Orthorhombic PtPd5Si3 from first principles

The starting structure is that of Pd2Si (P-62m), with 1/6 of the Pd replaced by Pt in one ordered arrangement.

Method
We optimised the atoms and lattice with plane-wave PBEsol in Quantum ESPRESSO, keeping the symmetry. For comparison we relaxed it with the machine-learned potential SevenNet-0 and PBE (VASP).

Computing times, on virtual CPUs of a shared server
Method | k-points | One run
PBEsol (Quantum ESPRESSO) | 10×6×6 | 2.3 min on 8 CPUs
PBE (VASP) | 10×6×6 | not given
r2SCAN (VASP) | 10×6×6 | not given
SevenNet-0 | n/a | under 1 s on 1 CPU
One run is the wall time to compute the 9-atom cell from scratch, at fixed geometry with those k-points, plus any analysis of its bands, orbitals and charges, which differs between methods.

The density of states is a broadened average over interpolated bands, and can be 20% or more from the value at the Fermi level itself.

Structure
data_PtPd5Si3
_symmetry_space_group_name_H-M 'Amm2'
_symmetry_Int_Tables_number 38
_cell_length_a 3.475
_cell_length_b 11.077
_cell_length_c 6.518
_cell_angle_alpha 90
_cell_angle_beta 90
_cell_angle_gamma 90
loop_
_atom_site_label
_atom_site_fract_x
_atom_site_fract_y
_atom_site_fract_z
Si1 0 0.1632 0.497
Si2 0.5 0 0.0012
Pd1 0 0 0.7373
Pd2 0 0.1346 0.1303
Pd3 0.5 0.3022 0.3077
Pt1 0.5 0 0.3913

Properties
Formation energy (eV/atom): PBEsol gives −0.741, SevenNet-0 gives −0.671, PBE gives −0.675
Volume per atom (Å³): PBEsol gives 13.94, SevenNet-0 gives 14.65, PBE gives 14.47
Bulk modulus (GPa): SevenNet-0 gives 173
Density of states at E_F (states/eV per atom): PBEsol gives 0.20, PBE gives 0.21

It has no band gap in PBEsol.

Stability
At 0 K, SevenNet-0 finds a vibration that is very soft or unstable.